Crystal record: K3V2F9 (P-62c)

The starting structure is that of Cs3Fe2F9 (P-62c), with Fe replaced by V, and Cs replaced by K.

Method
VASP relaxed the atoms and the lattice in PBE+U, with PBE PAW potentials (F, K_sv, V_pv), a 520 eV cutoff, Gaussian smearing of 0.05 eV, U = 3.25 eV on V d and 5×5×2 k-points along the computed cell's own vectors. r2SCAN was run once at that geometry, with no U, from the same starting spins. The spins are collinear and spin–orbit coupling is left out, so no moment has an orbital part. An atom's moment is the part within a sphere round it, so the atoms' moments needn't add up to the cell's. In a test, such moments on V to Ni lay typically 0.2 to 0.4 μB from measured ordered moments. In a test, a search of spin orders like the one below ended with antiparallel spins for three in four known antiferromagnets, and with parallel ones for seven in eight ferromagnets.

Computing times, on virtual CPUs of a shared Intel Xeon server
Method | k-points | Work | Runs | Total CPU time
PBE+U (VASP) | 5×5×2 | 1 cell of 28 atoms, relaxed | 5 | 3.7 h
r2SCAN (VASP) | 5×5×2 | 1 cell of 28 atoms, fixed geometry | 1 | 2.6 h
A total includes any relaxation, mostly from another method's geometry, and further runs for band edges, spin states, other properties or references, whose cells and meshes can differ.

A machine-learned potential finds that the relaxed structure, once disturbed, distorts and gains about 5 meV per atom or more. The PBE+U formation energy is against the pure elements, each relaxed by the same method but with no U on V. It includes the fitted corrections of Wang et al. (2021) that the Materials Project uses: −0.462 eV for each F and −1.700 eV for each V. In a test on known compounds, such values lay typically 0.05 eV per atom from measured enthalpies, and over 0.18 in one case of ten. It doesn't show whether the crystal is stable against other compounds.

Structure
The crystal is hexagonal (P-62c). Its 28-atom cell in extended XYZ format, in Å:
28
Lattice="5.9778 0 0 -2.9889 5.177 0 0 0 14.8154" pbc="T T T"
F 1.678 4.497 11.112
F -1.744 4.382 11.112
F 0.067 1.475 11.112
F 3.056 3.701 3.704
F 4.667 0.68 3.704
F 1.244 0.795 3.704
F 1.568 4.267 6.069
F -1.491 4.402 6.069
F -0.077 1.685 6.069
F 1.568 4.267 1.339
F -1.491 4.402 1.339
F -0.077 1.685 1.339
F 2.911 3.492 13.477
F 4.557 0.91 13.477
F 1.498 0.775 13.477
F 2.911 3.492 8.747
F 4.557 0.91 8.747
F 1.498 0.775 8.747
K 2.989 1.726 11.112
K 0 3.451 3.704
K 2.989 1.726 6.641
K 2.989 1.726 0.767
K 0 3.451 14.049
K 0 3.451 8.174
V 0 0 12.576
V 0 0 9.647
V 0 0 5.168
V 0 0 2.239

Spin moments in μB, in the same order of atoms:
PBE+U: 0.00 0.00 0.00 0.00 0.00 0.00 0.01 0.01 0.01 0.01 0.01 0.01 0.01 0.01 0.01 0.01 0.01 0.01 0.00 0.00 0.00 0.00 0.00 0.00 1.89 1.89 1.89 1.89
r2SCAN: −0.01 −0.01 −0.01 −0.01 −0.01 −0.01 0.01 0.01 0.01 0.01 0.01 0.01 0.01 0.01 0.01 0.01 0.01 0.01 0.00 0.00 0.00 0.00 0.00 0.00 1.87 1.87 1.87 1.87

Results
Net spin moment of the 28-atom cell: PBE+U gives 8.00 μB, r2SCAN gives 8.00 μB
Formation energy: PBE+U gives −3.180 eV/atom
Volume: PBE+U gives 16.37 Å³ per atom

In PBE+U the state given has parallel spins, and a gap at the computed k-points. Its spins started with sizes of 3 μB on V. The crystal was first relaxed from a start with parallel spins, and two other patterns of signs were then tried at that geometry. The first state is the one given. The nearest other had antiparallel spins that cancel, and lay within 1 meV per atom of V of it, above or below. So small a difference leaves the true order open. The relaxation kept the symmetry of the atoms and their starting spins. Any distortions of under 0.02 Å were then averaged out.